Monoclinic PbMg2Zn2SeTe4 from first principles

PbMg2Zn2SeTe4 was built from HgZn4SeTe4 (R3m; itself made from ZnTe by substitution) by replacing 50% of the Zn by Mg in an ordered pattern, then replacing Hg by Pb.

Method
We optimised the atoms and lattice with plane-wave r2SCAN in VASP, keeping the symmetry. We then ran the hybrid HSE06 (VASP) on the result.

Computing times, on virtual CPUs of a shared Intel Xeon server
Method | k-points | One run
r2SCAN (VASP) | 5×3×5 | not given
r2SCAN (GPAW) | 5×3×5 | 92 min on 8 CPUs
GLLB-SC (GPAW) | 5×3×5 | 10 min on 8 CPUs
PBE0-1/3 (VASP) | 3×2×3 | not given
HSE06 (VASP) | 3×2×3 | not given
One run is the wall time to compute the 20-atom cell from scratch, at fixed geometry with those k-points, plus any analysis of its bands, orbitals and charges, which differs between methods.

An atom moved by 1.1 Å as the cell relaxed, so its bonds may not be those that it was built with. Spin-orbit coupling is left out of the properties listed below, though the crystal holds Pb and Te.

Structure
The crystal is monoclinic (Cm). Its primitive cell in POSCAR format:
PbMg2Zn2SeTe4
1.0
0 0 4.3887
-7.6058 0.5437 0
2.4109 -18.6537 -2.1943
Mg Zn Se Te Pb
4 4 2 8 2
Direct
0.3384 0.5127 0.6767
0.2538 0.7659 0.5076
0.1529 0.9924 0.3058
0.0552 0.2303 0.1103
0.8395 0.0214 0.6791
0.752 0.2628 0.5041
0.6539 0.4965 0.3078
0.5536 0.7222 0.1073
0.3233 0.8422 0.6466
0.8194 0.3215 0.6388
0.4141 0.5868 0.8281
0.9117 0.0866 0.8235
0.2283 0.0807 0.4566
0.7263 0.5625 0.4527
0.1302 0.3151 0.2605
0.626 0.789 0.252
0.0264 0.5413 0.0528
0.5275 0.0235 0.055
0.458 0.2955 0.916
0.9594 0.8013 0.9188

Stability
At 0 K, the machine-learned potential PET-OMat-S+D3(BJ) finds no imaginary vibration in a supercell of 40 atoms.

Properties
Property | Method and value
Band gap (eV) | r2SCAN gives 1.57, HSE06 gives 1.90
Formation energy (eV/atom) | r2SCAN gives −0.767
Volume per atom (Å³) | r2SCAN gives 30.84
Harmonic-mean electron mass (m_e) | r2SCAN gives 0.305

In r2SCAN the gap is indirect; the valence edge is mainly Te p. PBE0-1/3 typically makes a semiconductor's gap 1.1 eV too wide. The hybrid PBE0-1/3 in the program VASP disagrees on the band gap, giving 2.95 eV. Local-orbital LDA in the program SIESTA disagrees on the harmonic-mean electron mass, giving 0.211 m_e.